Trigonal Cs4CdAsP from first principles

This crystal was derived from K4CdP2 (R-3m) by replacing 50% of the P by As in an ordered pattern, then replacing K by Cs.

We optimised the atoms and lattice with plane-wave r2SCAN in our DFT code, keeping the symmetry. We then ran the hybrid HSE06@PBE (GPAW) on the result. For comparison we relaxed it with PBEsol (our DFT code) and the machine-learned potential PET-OMat-S+D3(BJ).

Computing times, on virtual CPUs of a shared Intel Xeon (Granite Rapids) server
Method | k-points | One run
r2SCAN (our DFT code) | 5×5×5 | 3.1 min on 1 CPU
r2SCAN (VASP) | 5×5×5 | not given
PBEsol (our DFT code) | 5×5×5 | 71 s on 1 CPU
r2SCAN+D3(BJ) (our DFT code) | 5×5×5 | 90 s on 1 CPU
HSE06@PBE (GPAW) | 3×3×3 | not given
PET-OMat-S+D3(BJ) | n/a | under 1 s on 1 CPU
One run is the wall time to compute the 7-atom cell from scratch, at fixed geometry with those k-points, plus any analysis of its bands, orbitals and charges, which differs between methods.

The formation energy's elemental references include orthorhombic P.

The crystal is trigonal (R3m). Its primitive cell in POSCAR format:
Cs4CdAsP
1.0
3.1502 -5.4562 0
6.3003 0 0
-3.1502 -1.8187 9.5921
As P Cs Cd
1 1 4 1
Direct
0.4149 0.1702 0.7553
0.5846 0.8308 0.2463
0.8849 0.2302 0.3452
0.707 0.5859 0.8789
0.2903 0.4194 0.129
0.1169 0.7662 0.6493
0.5013 0.9973 0.496

Property | r2SCAN | HSE06@PBE | PBEsol | PET-OMat-S+D3(BJ)
Band gap (eV) | 0.92 | 1.22 | 0.65 | n/a
Formation energy (eV/atom) | −0.516 | n/a | −0.381 | −0.358
Volume per atom (Å³) | 47.11 | n/a | 44.67 | 45.82
Bulk modulus (GPa) | n/a | n/a | 13 | 13
Harmonic-mean electron mass (m_e) | 0.297 | n/a | 0.277 | n/a
Harmonic-mean hole mass (m_e) | 1.35 | n/a | 1.13 | n/a
Shear modulus (GPa) | n/a | n/a | 6 | 6

In r2SCAN the gap is indirect; the valence edge is mainly As p and P p.

At 0 K, r2SCAN finds no imaginary vibration at the zone centre.